Computed properties of K2PbCl4 (C2/m)

K2PbCl4 was derived from Rb2SnCl4 (C2/m) by replacing Sn by Pb, then replacing Rb by K.

VASP relaxed the cell in PBEsol, with PBE PAW potentials (Cl, K_sv, Pb_d), a 450 eV cutoff, Gaussian smearing of 0.02 eV. That geometry also served for the hybrid HSE06 (VASP). A copy was also relaxed with the machine-learned potential PET-OMat-S and r2SCAN (VASP).

Computing times, on virtual CPUs of a shared Intel Xeon server
Method | k-points | One run
PBEsol (VASP) | 6×6×6 | 3.1 min on 1 CPU
r2SCAN (VASP) | 6×6×6 | 5.6 min on 2 CPUs
PBE0 (VASP) | 3×3×3 | 90 s on 8 CPUs
HSE06 (VASP) | 3×3×3 | 94 s on 8 CPUs
PET-OMat-S | n/a | under 1 s on 1 CPU
One run is the wall time to compute the 7-atom cell from scratch, at fixed geometry with those k-points, plus any analysis of its bands, orbitals and charges, which differs between methods.

Spin-orbit coupling is left out of the properties listed below, though the crystal holds Pb.

The crystal is monoclinic (C2/m). Its primitive cell in extended XYZ format, in Å:
7
Lattice="0 -4.1184 0 -7.0461 2.0592 0.1412 -2.6758 2.0592 -7.3612" pbc="T T T"
Cl -3.551 -2.059 -4.683
Cl -6.17 2.059 -2.537
Cl -1.978 -2.059 -0.543
Cl -7.744 2.059 -6.677
K -6.037 0 -4.976
K -3.685 0 -2.244
Pb 0 0 0

Pb has 6 Cl at 2.82 to 2.91 Å.

At 0 K, PBEsol finds no imaginary vibration at the zone centre.

Band gap (eV): PBEsol gives 3.30, HSE06 gives 4.43, r2SCAN gives 3.89
Formation energy (eV/atom): PBEsol gives −1.629, PET-OMat-S gives −1.773, r2SCAN gives −1.846
Volume per atom (Å³): PBEsol gives 30.74, PET-OMat-S gives 32.97, r2SCAN gives 31.31
Mean static permittivity: PBEsol gives 10.3
Bulk modulus (GPa): PBEsol gives 16, PET-OMat-S gives 15, r2SCAN gives 17
Harmonic-mean electron mass (m_e): PBEsol gives 0.746, r2SCAN gives 0.789

In PBEsol the gap is indirect; the valence edge is mainly Cl p; the conduction edge is mainly Pb p. N12 in the program VASP has no result, as its relaxation didn't settle in 14 steps.